Relaxed structures from a DFT study of Be on Zr's site in ZrO2 (Pca21)

They can include metastable forms and reference structures, such as a clean host or a free molecule. Learned potentials proposed many of the starting structures, and made any amorphous part.

A periodic cell (BeO64Zr31, charge +3, net moment 1 μB), relaxed in HSE06:
96
Lattice="10.5722 0 0 5.2861 -10.1442 0 5.2861 0 -10.1948" pbc="T T T"
Zr 8.048 -1.193 -10.187
Zr 18.477 -6.211 -10.072
Zr 13.434 -6.117 -10.14
O 20.134 -10.047 -9.152
O 14.774 -10.011 -8.959
O 11.942 -5.307 -8.871
O 17.224 -5.194 -8.877
O 14.608 -4.887 -8.904
O 9.268 -4.834 -8.92
O 6.851 -0.148 -8.873
O 12.091 -0.109 -8.935
O 16.672 -7.815 -8.506
O 8.838 -7.315 -8.474
O 13.955 -7.333 -8.489
O 11.293 -2.88 -8.453
O 6.013 -2.81 -8.437
O 8.671 -2.169 -8.369
O 13.933 -2.186 -8.411
Zr 13.245 -9.093 -7.722
Zr 18.358 -8.906 -7.681
Zr 5.192 -1.095 -7.736
Zr 15.672 -6.249 -7.606
Zr 7.731 -3.802 -7.647
Zr 13.026 -3.83 -7.645
Zr 10.472 -1.228 -7.635
Zr 10.292 -6.098 -7.528
O 11.572 -7.858 -7.25
O 9.166 -9.91 -6.47
O 14.479 -9.974 -6.382
O 6.449 -5.216 -6.359
O 9.103 -4.863 -6.362
O 14.397 -4.855 -6.367
O 6.554 -0.168 -6.357
O 11.808 -0.136 -6.396
O 11.757 -5.199 -6.298
O 12.383 -7.835 -6.067
O 17.722 -7.891 -5.915
O 15.047 -7.284 -5.871
O 12.457 -2.82 -5.889
O 4.56 -2.139 -5.882
O 7.2 -2.847 -5.849
O 9.854 -2.194 -5.843
O 9.763 -7.203 -5.721
Zr 13.387 -1.182 -5.17
Zr 10.667 -8.979 -5.148
Zr 16.011 -8.946 -5.116
Zr 8.045 -6.258 -5.06
Zr 13.381 -6.111 -5.059
Zr 5.445 -3.786 -5.14
Zr 8.074 -1.167 -5.105
Zr 10.713 -3.839 -5.027
O 14.622 -9.954 -3.869
O 9.318 -9.95 -3.867
O 11.978 -0.18 -3.859
O 6.679 -5.207 -3.818
O 12.027 -5.206 -3.769
O 9.343 -4.916 -3.804
O 14.634 -4.837 -3.848
O 6.681 -0.147 -3.848
O 11.308 -7.893 -3.395
O 5.993 -7.931 -3.272
O 13.977 -7.27 -3.345
O 11.306 -2.87 -3.263
O 6 -2.844 -3.31
O 3.331 -2.204 -3.346
O 8.643 -2.215 -3.333
O 8.559 -7.299 -3.229
Zr 5.166 -6.172 -2.711
Zr 7.729 -9.056 -2.605
Zr 13.033 -8.946 -2.601
Zr 10.37 -6.285 -2.559
Zr 5.082 -1.204 -2.564
Zr 10.384 -1.169 -2.594
Zr 13.047 -3.86 -2.494
Zr 7.76 -3.844 -2.542
O 9.045 -10 -1.291
O 14.394 -9.97 -1.346
O 6.476 -5.339 -1.265
O 3.856 -5.235 -1.259
O 9.127 -4.862 -1.26
O 6.439 -0.152 -1.292
O 11.709 -5.251 -1.234
O 1.091 -0.194 -1.233
O 12.571 -7.898 -0.8
O 9.728 -7.329 -0.797
O 4.495 -2.325 -0.842
O 9.815 -2.213 -0.809
O 1.925 -2.912 -0.718
O 7.178 -2.907 -0.745
O 6.934 -7.929 -0.574
Be 15.67 -9.692 -0.335
O 5.68 -8.021 -0.259
Zr 10.761 -8.935 -0.023
Zr 5.422 -3.926 -0.016
Zr 10.693 -3.834 -0.021
Zr 8.092 -1.191 -0.011

A periodic cell (BeO64Zr31, charge +2), relaxed in HSE06:
96
Lattice="10.5722 0 0 5.2861 -10.1442 0 5.2861 0 -10.1948" pbc="T T T"
Zr 13.37 -6.191 -10.158
Zr 10.696 -3.899 -10.186
Zr 15.96 -3.851 -10.19
Zr 8.027 -1.183 -10.185
Zr 18.486 -6.219 -10.055
O 20.123 -9.978 -9.145
O 14.769 -10.012 -8.957
O 11.934 -5.323 -8.854
O 17.231 -5.194 -8.857
O 14.597 -4.902 -8.884
O 9.27 -4.821 -8.887
O 6.841 -0.145 -8.863
O 12.083 -0.121 -8.936
O 16.682 -7.814 -8.525
O 8.844 -7.302 -8.461
O 13.95 -7.349 -8.496
O 11.3 -2.89 -8.421
O 6.015 -2.803 -8.425
O 8.67 -2.168 -8.365
O 13.943 -2.173 -8.402
Zr 13.244 -9.093 -7.715
Zr 18.386 -8.92 -7.711
Zr 5.185 -1.08 -7.743
Zr 15.67 -6.257 -7.607
Zr 7.729 -3.8 -7.623
Zr 13.039 -3.841 -7.636
Zr 10.473 -1.228 -7.633
Zr 10.296 -6.092 -7.5
O 11.564 -7.873 -7.24
O 9.175 -9.913 -6.467
O 14.486 -9.995 -6.391
O 6.557 -0.182 -6.356
O 11.829 -0.159 -6.4
O 6.431 -5.22 -6.333
O 11.766 -5.198 -6.28
O 9.093 -4.873 -6.338
O 14.399 -4.859 -6.336
O 12.395 -7.844 -6.057
O 17.739 -7.889 -5.98
O 15.034 -7.316 -5.904
O 12.479 -2.827 -5.873
O 4.572 -2.151 -5.871
O 7.205 -2.863 -5.82
O 9.866 -2.204 -5.836
O 9.766 -7.203 -5.706
Zr 13.405 -1.186 -5.151
Zr 10.673 -8.977 -5.141
Zr 16.042 -8.96 -5.147
Zr 5.439 -3.805 -5.091
Zr 8.082 -1.177 -5.096
Zr 8.026 -6.283 -5.037
Zr 13.418 -6.121 -5.018
Zr 10.728 -3.839 -5.007
O 9.341 -9.959 -3.865
O 14.645 -9.954 -3.877
O 6.704 -5.221 -3.76
O 9.361 -4.905 -3.784
O 14.678 -4.895 -3.792
O 11.995 -0.179 -3.836
O 6.697 -0.144 -3.849
O 12.052 -5.21 -3.748
O 6.059 -7.894 -3.452
O 11.325 -7.885 -3.395
O 14.002 -7.297 -3.319
O 11.319 -2.87 -3.25
O 6.009 -2.83 -3.296
O 3.351 -2.232 -3.345
O 8.648 -2.208 -3.32
O 8.604 -7.305 -3.25
Zr 7.694 -9.008 -2.554
Zr 13.037 -8.953 -2.601
Zr 5.212 -6.275 -2.59
Zr 10.37 -6.282 -2.554
Zr 5.081 -1.191 -2.559
Zr 10.396 -1.166 -2.58
Zr 13.068 -3.875 -2.465
Zr 7.757 -3.841 -2.513
O 14.372 -9.988 -1.356
O 9.035 -10.008 -1.286
O 6.429 -0.138 -1.294
O 3.823 -5.213 -1.223
O 6.45 -5.232 -1.235
O 11.691 -5.248 -1.214
O 9.092 -4.894 -1.235
O 1.072 -0.164 -1.221
O 12.576 -7.899 -0.798
O 6.947 -7.819 -0.825
O 9.739 -7.343 -0.803
O 4.485 -2.314 -0.831
O 9.815 -2.229 -0.8
O 5.498 -7.861 -0.727
O 1.911 -2.902 -0.712
O 7.17 -2.859 -0.727
Be 15.661 -9.492 -0.389
Zr 10.757 -8.935 -0.025
Zr 8.109 -1.176 -0.011

A periodic cell (BeO64Zr31, charge +1, net moment 1 μB), relaxed in HSE06:
96
Lattice="10.5722 0 0 5.2861 -10.1442 0 5.2861 0 -10.1948" pbc="T T T"
Zr 10.718 -3.894 -10.193
Zr 18.483 -6.195 -10.087
Zr 13.434 -6.109 -10.14
Be 10.769 -9.098 -9.2
O 14.648 -9.948 -8.952
O 6.66 -0.066 -8.951
O 12.02 -0.129 -8.954
O 19.986 -9.894 -8.933
O 11.971 -5.249 -8.888
O 17.234 -5.193 -8.869
O 14.613 -4.867 -8.917
O 9.314 -4.844 -8.912
O 16.593 -7.868 -8.442
O 8.672 -7.245 -8.449
O 13.903 -7.246 -8.384
O 11.268 -2.852 -8.435
O 5.99 -2.835 -8.387
O 13.912 -2.17 -8.38
O 8.604 -2.139 -8.372
O 11.218 -7.989 -8.141
Zr 18.356 -8.947 -7.683
Zr 5.104 -1.176 -7.659
Zr 10.393 -1.174 -7.674
Zr 13.059 -8.936 -7.627
Zr 10.37 -6.211 -7.594
Zr 15.67 -6.246 -7.601
Zr 7.762 -3.814 -7.618
Zr 13.013 -3.842 -7.619
O 9.127 -9.951 -6.38
O 14.435 -9.949 -6.397
O 6.458 -5.218 -6.356
O 9.098 -4.896 -6.355
O 14.377 -4.886 -6.365
O 6.503 -0.176 -6.379
O 11.773 -0.152 -6.436
O 11.74 -5.219 -6.326
O 7.199 -7.92 -5.887
O 12.463 -2.848 -5.853
O 4.55 -2.192 -5.863
O 9.846 -2.207 -5.879
O 12.532 -7.951 -5.768
O 9.834 -7.253 -5.803
O 15.14 -7.246 -5.82
O 7.194 -2.848 -5.828
Zr 16.017 -8.963 -5.136
Zr 10.747 -8.948 -5.123
Zr 8.083 -6.279 -5.084
Zr 13.354 -6.244 -5.064
Zr 5.436 -3.848 -5.119
Zr 8.105 -1.168 -5.111
Zr 13.373 -1.187 -5.142
Zr 10.711 -3.849 -5.04
O 14.655 -9.96 -3.871
O 11.995 -0.157 -3.933
O 9.345 -9.974 -3.843
O 6.709 -5.233 -3.823
O 12.021 -5.238 -3.777
O 9.359 -4.922 -3.807
O 14.658 -4.867 -3.824
O 6.707 -0.189 -3.835
O 8.672 -2.24 -3.353
O 6.035 -7.947 -3.283
O 11.273 -7.938 -3.291
O 8.618 -7.296 -3.264
O 5.997 -2.873 -3.287
O 3.347 -2.214 -3.321
O 14 -7.276 -3.248
O 11.303 -2.871 -3.245
Zr 5.185 -6.205 -2.689
Zr 7.771 -9.086 -2.648
Zr 13.054 -8.974 -2.579
Zr 10.376 -6.28 -2.55
Zr 7.772 -3.839 -2.561
Zr 5.112 -1.192 -2.558
Zr 13.039 -3.869 -2.512
Zr 10.407 -1.117 -2.502
O 14.291 -10.089 -1.4
O 1.403 -0.358 -1.434
O 9.156 -9.923 -1.283
O 9.129 -4.843 -1.261
O 6.437 -0.159 -1.279
O 6.49 -5.328 -1.248
O 11.715 -5.256 -1.234
O 3.877 -5.21 -1.247
O 12.571 -7.911 -0.756
O 7.195 -2.868 -0.759
O 4.508 -2.266 -0.8
O 9.74 -7.278 -0.735
O 1.973 -2.958 -0.675
O 9.864 -2.182 -0.735
O 7.035 -7.996 -0.594
O 5.739 -8.081 -0.425
Zr 10.733 -8.949 -0.017
Zr 10.723 -3.828 0
Zr 8.097 -1.15 -0.028
Zr 2.758 -1.128 -0.039

A periodic cell (BeO64Zr31), relaxed in HSE06:
96
Lattice="10.5722 0 0 5.2861 -10.1442 0 5.2861 0 -10.1948" pbc="T T T"
Zr 13.37 -6.177 -10.156
Zr 10.71 -3.88 -10.181
Zr 15.994 -3.849 -10.183
Zr 18.489 -6.202 -10.081
Be 10.77 -8.964 -9.361
O 14.646 -9.949 -8.956
O 19.993 -9.854 -8.969
O 12.014 -0.132 -8.959
O 6.665 -0.036 -8.987
O 11.975 -5.241 -8.881
O 17.237 -5.196 -8.859
O 14.613 -4.869 -8.897
O 9.314 -4.836 -8.898
O 16.594 -7.862 -8.455
O 13.899 -7.252 -8.386
O 8.668 -7.234 -8.438
O 5.997 -2.809 -8.398
O 11.278 -2.849 -8.421
O 8.604 -2.141 -8.362
O 13.921 -2.148 -8.379
O 11.23 -7.98 -8.142
Zr 18.359 -8.943 -7.706
Zr 10.392 -1.169 -7.679
Zr 5.113 -1.126 -7.696
Zr 13.04 -8.94 -7.64
Zr 10.38 -6.215 -7.599
Zr 15.663 -6.245 -7.605
Zr 7.757 -3.817 -7.607
Zr 13.031 -3.842 -7.62
O 14.438 -9.959 -6.405
O 9.141 -9.94 -6.399
O 6.506 -0.18 -6.391
O 11.789 -0.162 -6.44
O 6.443 -5.215 -6.343
O 11.748 -5.222 -6.325
O 9.09 -4.904 -6.347
O 14.376 -4.886 -6.34
O 7.208 -7.916 -5.922
O 4.563 -2.19 -5.872
O 9.857 -2.21 -5.876
O 9.846 -7.252 -5.792
O 15.132 -7.263 -5.846
O 7.202 -2.86 -5.817
O 12.475 -2.849 -5.848
O 12.532 -7.96 -5.748
Zr 16.03 -8.97 -5.157
Zr 10.745 -8.948 -5.112
Zr 8.076 -6.286 -5.073
Zr 5.426 -3.849 -5.093
Zr 8.11 -1.173 -5.112
Zr 13.394 -1.183 -5.142
Zr 13.377 -6.261 -5.044
Zr 10.721 -3.857 -5.041
O 14.662 -9.963 -3.881
O 11.997 -0.162 -3.924
O 9.349 -9.988 -3.841
O 6.72 -5.25 -3.789
O 12.036 -5.251 -3.773
O 9.371 -4.92 -3.8
O 14.691 -4.911 -3.789
O 6.712 -0.195 -3.839
O 6.05 -7.933 -3.385
O 8.673 -2.252 -3.362
O 11.278 -7.944 -3.279
O 8.632 -7.301 -3.278
O 6.003 -2.867 -3.288
O 3.358 -2.244 -3.337
O 14.011 -7.294 -3.227
O 11.31 -2.891 -3.247
Zr 7.723 -9.054 -2.591
Zr 13.059 -8.982 -2.579
Zr 5.21 -6.272 -2.61
Zr 5.107 -1.189 -2.559
Zr 10.368 -6.288 -2.543
Zr 13.053 -3.892 -2.499
Zr 7.766 -3.848 -2.546
Zr 10.41 -1.137 -2.517
O 14.276 -10.134 -1.429
O 1.404 -0.4 -1.439
O 9.148 -9.938 -1.281
O 6.428 -0.15 -1.288
O 6.465 -5.255 -1.239
O 11.703 -5.263 -1.225
O 3.85 -5.202 -1.229
O 9.097 -4.877 -1.249
O 7.063 -7.891 -0.778
O 7.194 -2.845 -0.754
O 4.506 -2.27 -0.805
O 12.586 -7.924 -0.744
O 9.758 -7.285 -0.735
O 1.967 -2.972 -0.675
O 9.862 -2.206 -0.739
O 5.616 -7.952 -0.573
Zr 10.724 -8.951 -0.023
Zr 2.747 -1.135 -0.038
Zr 8.098 -1.147 -0.031

A periodic cell (BeO64Zr31, charge -1, net moment 1 μB), relaxed in HSE06:
96
Lattice="10.5722 0 0 5.2861 -10.1442 0 5.2861 0 -10.1948" pbc="T T T"
Zr 10.725 -3.86 -10.166
Zr 16.066 -3.881 -10.181
Zr 13.395 -6.132 -10.114
Be 9.972 -8.291 -9.387
O 14.623 -9.961 -8.958
O 19.909 -9.81 -8.988
O 11.972 -0.184 -8.956
O 17.324 -5.279 -8.884
O 9.389 -4.915 -8.89
O 14.679 -4.875 -8.887
O 12.041 -5.191 -8.846
O 6.777 -0.289 -8.839
O 8.742 -7.369 -8.469
O 11.222 -7.909 -8.395
O 16.579 -7.934 -8.402
O 13.925 -7.25 -8.367
O 6.003 -2.88 -8.373
O 11.315 -2.849 -8.381
O 8.679 -2.248 -8.398
O 13.95 -2.131 -8.38
Zr 12.979 -8.961 -7.709
Zr 18.301 -9.008 -7.674
Zr 10.366 -1.183 -7.681
Zr 5.154 -1.102 -7.738
Zr 15.702 -6.274 -7.611
Zr 10.449 -6.199 -7.582
Zr 7.757 -3.875 -7.631
Zr 13.079 -3.815 -7.598
O 9.14 -9.966 -6.408
O 14.398 -9.97 -6.415
O 11.773 -0.18 -6.425
O 6.467 -0.145 -6.362
O 6.464 -5.244 -6.334
O 11.769 -5.202 -6.319
O 9.109 -4.906 -6.345
O 14.4 -4.905 -6.339
O 7.209 -7.938 -5.881
O 12.487 -7.914 -5.854
O 4.581 -2.224 -5.874
O 9.867 -2.201 -5.861
O 9.854 -7.266 -5.848
O 15.145 -7.28 -5.82
O 7.215 -2.869 -5.829
O 12.495 -2.859 -5.822
Zr 16.021 -8.982 -5.13
Zr 10.739 -8.934 -5.104
Zr 8.081 -6.283 -5.069
Zr 13.397 -6.27 -5.057
Zr 5.439 -3.889 -5.069
Zr 8.105 -1.19 -5.104
Zr 13.426 -1.2 -5.143
Zr 10.724 -3.85 -5.037
O 9.375 -10.01 -3.852
O 14.674 -9.976 -3.872
O 12.013 -0.187 -3.926
O 6.756 -5.267 -3.77
O 12.031 -5.252 -3.793
O 9.388 -4.932 -3.801
O 14.695 -4.949 -3.779
O 6.733 -0.189 -3.828
O 8.675 -2.262 -3.351
O 6.035 -7.973 -3.281
O 11.296 -7.943 -3.31
O 8.69 -7.335 -3.347
O 6.018 -2.882 -3.285
O 11.305 -2.881 -3.253
O 3.381 -2.239 -3.328
O 13.953 -7.302 -3.246
Zr 7.779 -9.069 -2.621
Zr 10.402 -6.284 -2.553
Zr 5.136 -1.207 -2.553
Zr 13.061 -8.998 -2.545
Zr 7.775 -3.875 -2.542
Zr 13.07 -3.895 -2.529
Zr 10.437 -1.139 -2.493
Zr 5.135 -6.361 -2.439
O 1.406 -0.341 -1.417
O 9.003 -0.009 -1.425
O 9.193 -9.963 -1.307
O 11.764 -5.287 -1.256
O 3.85 -4.947 -1.252
O 9.144 -4.882 -1.254
O 6.456 -0.183 -1.282
O 6.485 -5.269 -1.197
O 7.511 -7.89 -0.828
O 12.454 -7.945 -0.759
O 4.561 -2.225 -0.769
O 9.755 -7.3 -0.743
O 1.968 -2.943 -0.701
O 7.215 -2.87 -0.743
O 9.886 -2.222 -0.714
O 4.582 -7.357 -0.583
Zr 10.726 -8.989 -0.023
Zr 13.392 -6.278 -0.009
Zr 8.113 -1.163 -0.029
Zr 2.756 -1.146 -0.036

A periodic cell (BeO64Zr31, charge -2), relaxed in HSE06:
96
Lattice="10.5722 0 0 5.2861 -10.1442 0 5.2861 0 -10.1948" pbc="T T T"
Zr 18.703 -6.305 -10.165
Zr 13.42 -6.234 -10.173
Zr 10.739 -3.868 -10.187
Zr 16.045 -3.899 -10.173
Zr 13.4 -1.16 -10.181
Be 11.076 -7.943 -10.082
O 14.616 -9.972 -8.936
O 19.795 -10.029 -8.863
O 17.317 -5.275 -8.899
O 12.039 -5.224 -8.911
O 9.392 -4.903 -8.897
O 14.682 -4.934 -8.902
O 11.937 -0.207 -8.947
O 6.754 -0.279 -8.832
O 11.3 -7.855 -8.519
O 16.576 -7.964 -8.384
O 13.95 -7.298 -8.392
O 5.998 -2.896 -8.37
O 11.295 -2.873 -8.38
O 13.953 -2.273 -8.399
O 8.665 -2.24 -8.373
O 8.629 -7.253 -8.324
Zr 12.997 -8.989 -7.699
Zr 18.358 -9.007 -7.693
Zr 10.381 -1.192 -7.675
Zr 5.11 -1.13 -7.714
Zr 10.4 -6.255 -7.619
Zr 15.706 -6.292 -7.629
Zr 7.755 -3.886 -7.638
Zr 13.055 -3.884 -7.624
O 14.408 -9.974 -6.404
O 14.399 -4.92 -6.353
O 6.466 -0.153 -6.356
O 11.789 -0.194 -6.407
O 9.141 -9.959 -6.342
O 6.466 -5.251 -6.348
O 11.751 -5.239 -6.346
O 9.109 -4.903 -6.343
O 12.472 -7.924 -5.877
O 7.212 -7.947 -5.839
O 9.859 -7.281 -5.824
O 15.135 -7.285 -5.821
O 7.209 -2.87 -5.829
O 12.497 -2.875 -5.818
O 4.563 -2.212 -5.843
O 9.865 -2.202 -5.845
Zr 10.727 -8.968 -5.076
Zr 16.038 -8.981 -5.127
Zr 8.082 -6.287 -5.074
Zr 13.375 -6.28 -5.078
Zr 5.439 -3.876 -5.089
Zr 10.726 -3.87 -5.062
Zr 8.103 -1.189 -5.103
Zr 13.394 -1.192 -5.096
O 14.664 -9.968 -3.861
O 12.007 -0.148 -3.875
O 9.365 -9.995 -3.804
O 12.022 -5.252 -3.809
O 6.738 -5.244 -3.803
O 9.382 -4.926 -3.807
O 14.668 -4.917 -3.806
O 6.731 -0.187 -3.822
O 5.997 -7.94 -3.3
O 11.289 -7.944 -3.293
O 8.639 -7.299 -3.267
O 13.931 -7.282 -3.252
O 5.995 -2.868 -3.285
O 11.289 -2.88 -3.261
O 3.353 -2.224 -3.291
O 8.655 -2.247 -3.345
Zr 7.697 -8.997 -2.498
Zr 13.065 -8.996 -2.536
Zr 5.133 -6.278 -2.514
Zr 10.405 -6.277 -2.543
Zr 7.767 -3.871 -2.539
Zr 13.046 -3.897 -2.519
Zr 5.11 -1.192 -2.53
Zr 10.416 -1.152 -2.487
O 1.361 -0.354 -1.377
O 9.004 -0.001 -1.398
O 9.148 -9.928 -1.258
O 11.774 -5.282 -1.265
O 6.493 -5.232 -1.259
O 3.849 -4.914 -1.258
O 9.136 -4.896 -1.264
O 6.438 -0.157 -1.281
O 7.198 -2.859 -0.754
O 12.519 -7.968 -0.719
O 7.155 -7.897 -0.705
O 9.852 -7.27 -0.734
O 4.641 -7.237 -0.65
O 1.952 -2.944 -0.687
O 4.552 -2.202 -0.744
O 9.87 -2.244 -0.728
Zr 10.715 -8.974 -0.005
Zr 2.739 -1.153 -0.011

A periodic cell (BeO64Zr31, charge -1, net moment 1 μB), relaxed in HSE06:
96
Lattice="10.5722 0 0 5.2861 -10.1442 0 5.2861 0 -10.1948" pbc="T T T"
Zr 18.698 -6.318 -10.175
Zr 13.418 -6.223 -10.178
Zr 10.717 -3.89 -10.192
Be 11.098 -7.918 -10.108
O 19.83 -10.121 -8.864
O 14.623 -9.976 -8.928
O 17.31 -5.293 -8.908
O 12.031 -5.22 -8.909
O 9.392 -4.933 -8.893
O 14.654 -4.876 -8.9
O 11.975 -0.173 -8.937
O 6.765 -0.306 -8.799
O 11.287 -7.881 -8.544
O 16.55 -7.952 -8.363
O 13.939 -7.279 -8.393
O 5.995 -2.937 -8.36
O 11.316 -2.852 -8.406
O 8.674 -2.262 -8.382
O 13.947 -2.115 -8.351
O 8.638 -7.301 -8.343
Zr 13.003 -8.978 -7.691
Zr 10.378 -1.191 -7.665
Zr 18.291 -8.958 -7.625
Zr 10.417 -6.274 -7.618
Zr 15.685 -6.263 -7.63
Zr 7.773 -3.913 -7.641
Zr 13.038 -3.861 -7.623
Zr 5.226 -1.224 -7.625
O 9.135 -9.959 -6.362
O 14.396 -9.972 -6.388
O 11.761 -5.206 -6.371
O 14.397 -4.903 -6.354
O 11.757 -0.179 -6.386
O 6.473 -5.256 -6.349
O 9.114 -4.912 -6.346
O 6.48 -0.147 -6.323
O 12.452 -7.9 -5.905
O 7.198 -2.857 -5.856
O 7.194 -7.946 -5.833
O 9.852 -7.28 -5.83
O 15.128 -7.276 -5.824
O 12.494 -2.856 -5.83
O 4.581 -2.212 -5.818
O 9.859 -2.206 -5.85
Zr 10.718 -8.963 -5.07
Zr 16.004 -8.976 -5.099
Zr 8.089 -6.282 -5.069
Zr 13.374 -6.275 -5.083
Zr 5.444 -3.895 -5.078
Zr 10.727 -3.864 -5.059
Zr 8.104 -1.196 -5.085
Zr 13.387 -1.173 -5.102
O 12.003 -0.15 -3.865
O 9.359 -9.993 -3.811
O 14.66 -9.978 -3.834
O 6.735 -5.252 -3.809
O 12.018 -5.248 -3.822
O 9.377 -4.928 -3.813
O 14.664 -4.92 -3.802
O 6.727 -0.187 -3.811
O 5.996 -7.941 -3.298
O 11.293 -7.948 -3.295
O 8.644 -7.303 -3.274
O 13.929 -7.29 -3.266
O 6.004 -2.875 -3.29
O 11.287 -2.88 -3.259
O 8.655 -2.253 -3.336
O 3.351 -2.223 -3.298
Zr 7.771 -3.891 -2.556
Zr 7.7 -8.997 -2.496
Zr 13.062 -8.995 -2.531
Zr 5.129 -6.285 -2.515
Zr 10.406 -6.284 -2.547
Zr 13.049 -3.898 -2.527
Zr 5.101 -1.201 -2.544
Zr 10.424 -1.158 -2.467
O 14.284 -10.143 -1.367
O 1.361 -0.349 -1.36
O 9.154 -9.931 -1.256
O 11.784 -5.291 -1.277
O 6.491 -5.237 -1.264
O 3.845 -4.92 -1.255
O 9.145 -4.9 -1.273
O 6.437 -0.185 -1.273
O 7.192 -2.889 -0.762
O 4.551 -2.214 -0.754
O 12.51 -7.976 -0.722
O 7.166 -7.883 -0.717
O 9.857 -7.265 -0.725
O 4.638 -7.249 -0.663
O 1.944 -2.942 -0.691
O 9.846 -2.263 -0.725
Zr 8.055 -1.208 -0.057
Zr 10.718 -8.972 0
Zr 10.765 -3.917 -0.006
Zr 2.752 -1.161 -0.011

A periodic cell (BeO64Zr31, charge +3, net moment 1 μB), relaxed in DD-RSH-CAM:
96
Lattice="10.5722 0 0 5.2861 -10.1442 0 5.2861 0 -10.1948" pbc="T T T"
Zr 16.056 -8.929 -10.193
Zr 8.048 -1.204 -10.171
Zr 13.388 -1.188 -10.18
Zr 18.47 -6.204 -10.064
Zr 13.434 -6.127 -10.128
O 20.199 -10.116 -9.184
O 14.801 -10.019 -8.94
O 11.962 -5.283 -8.868
O 17.24 -5.176 -8.87
O 14.623 -4.901 -8.907
O 9.287 -4.848 -8.917
O 12.135 -0.073 -8.92
O 6.899 -0.162 -8.84
O 16.678 -7.79 -8.51
O 8.82 -7.318 -8.476
O 13.974 -7.348 -8.508
O 11.309 -2.854 -8.474
O 6.032 -2.791 -8.463
O 8.694 -2.196 -8.395
O 13.947 -2.212 -8.432
Zr 13.255 -9.083 -7.705
Zr 5.201 -1.103 -7.725
Zr 18.332 -8.872 -7.631
Zr 15.67 -6.238 -7.596
Zr 7.734 -3.797 -7.64
Zr 13.026 -3.825 -7.64
Zr 10.471 -1.237 -7.612
Zr 10.286 -6.106 -7.517
O 11.605 -7.823 -7.272
O 9.145 -9.924 -6.472
O 14.457 -9.993 -6.366
O 6.424 -5.194 -6.35
O 9.082 -4.884 -6.359
O 14.371 -4.869 -6.369
O 11.775 -0.114 -6.379
O 11.732 -5.182 -6.292
O 6.524 -0.146 -6.345
O 12.36 -7.823 -6.063
O 17.688 -7.866 -5.911
O 15.028 -7.303 -5.894
O 7.176 -2.823 -5.877
O 12.437 -2.792 -5.918
O 4.537 -2.159 -5.9
O 9.833 -2.216 -5.862
O 9.735 -7.234 -5.76
Zr 13.385 -1.183 -5.162
Zr 10.657 -8.98 -5.133
Zr 15.992 -8.941 -5.094
Zr 13.374 -6.113 -5.053
Zr 5.439 -3.775 -5.128
Zr 8.061 -1.169 -5.094
Zr 8.046 -6.256 -5.045
Zr 10.712 -3.834 -5.019
O 9.329 -9.963 -3.861
O 14.63 -9.972 -3.861
O 14.653 -4.851 -3.853
O 6.697 -5.193 -3.801
O 12.049 -5.189 -3.766
O 9.366 -4.94 -3.805
O 11.993 -0.164 -3.847
O 6.697 -0.131 -3.837
O 11.315 -7.877 -3.412
O 13.982 -7.28 -3.359
O 3.347 -2.221 -3.37
O 8.655 -2.238 -3.364
O 5.997 -7.918 -3.278
O 8.574 -7.319 -3.25
O 11.324 -2.855 -3.288
O 6.013 -2.82 -3.33
Zr 5.171 -6.163 -2.706
Zr 7.725 -9.052 -2.593
Zr 13.03 -8.939 -2.59
Zr 10.384 -1.183 -2.592
Zr 10.376 -6.292 -2.545
Zr 13.053 -3.852 -2.494
Zr 7.762 -3.83 -2.523
Zr 5.082 -1.203 -2.549
O 9.022 -10.024 -1.284
O 14.388 -9.976 -1.342
O 6.458 -5.322 -1.252
O 3.835 -5.246 -1.264
O 9.108 -4.884 -1.258
O 6.421 -0.132 -1.281
O 11.691 -5.236 -1.228
O 1.071 -0.206 -1.23
O 4.485 -2.347 -0.864
O 9.789 -2.244 -0.85
O 12.557 -7.876 -0.817
O 9.731 -7.345 -0.809
O 7.163 -2.882 -0.768
O 1.907 -2.895 -0.743
O 6.948 -7.931 -0.622
Be 15.674 -9.723 -0.353
O 5.732 -8.052 -0.209
Zr 5.426 -3.916 -0.002
Zr 10.688 -3.827 -0.017
